Relaxed structures: PdNiGe

In PdNiGe, a fraction x of the Ni atoms was replaced by Co. Every composition used one cell of 12 atoms with 4 of these sites, and the atoms and the lattice relaxed.

PdNiGe (P4/nmm), relaxed in r2SCAN (VASP):
{"group": "P4/nmm", "origin": 2, "cell": {"a": 3.613, "c": 6.212}, "sites": [["Ge", "2c", 0.25, 0.25, 0.2437], ["Ni", "2a", 0.25, 0.75, 0], ["Pd", "2c", 0.25, 0.25, 0.6399]]}

Pd4CoNi3Ge4 (I-42m), relaxed in PBEsol (VASP):
{"group": "I-42m", "cell": {"a": 5.053, "c": 12.461}, "sites": [["Co", "2a", 0, 0, 0], ["Ge", "8i", 0.2429, 0.2429, 0.1217], ["Ni", "2b", 0, 0, 0.5], ["Ni", "4c", 0, 0.5, 0], ["Pd", "8i", 0.2409, 0.2409, 0.319]]}

Pd2CoNiGe2 (P-4m2), relaxed in PBEsol (VASP):
{"group": "P-4m2", "cell": {"a": 3.57, "c": 6.229}, "sites": [["Co", "1a", 0, 0, 0], ["Ge", "2g", 0, 0.5, 0.7591], ["Ni", "1b", 0.5, 0.5, 0], ["Pd", "2g", 0, 0.5, 0.3641]]}

Pd4Co3NiGe4 (I-42m), spin-polarized, relaxed in PBEsol (VASP):
{"group": "I-42m", "cell": {"a": 5.046, "c": 12.464}, "sites": [["Co", "2a", 0, 0, 0], ["Co", "4c", 0, 0.5, 0], ["Ge", "8i", 0.246, 0.246, 0.8798], ["Ni", "2b", 0, 0, 0.5], ["Pd", "8i", 0.2451, 0.2451, 0.6823]]}

PdCoGe (P4/nmm), spin-polarized, relaxed in PBEsol (VASP):
{"group": "P4/nmm", "origin": 2, "cell": {"a": 3.565, "c": 6.241}, "sites": [["Co", "2a", 0.25, 0.75, 0], ["Ge", "2c", 0.25, 0.25, 0.2407], ["Pd", "2c", 0.25, 0.25, 0.6353]]}
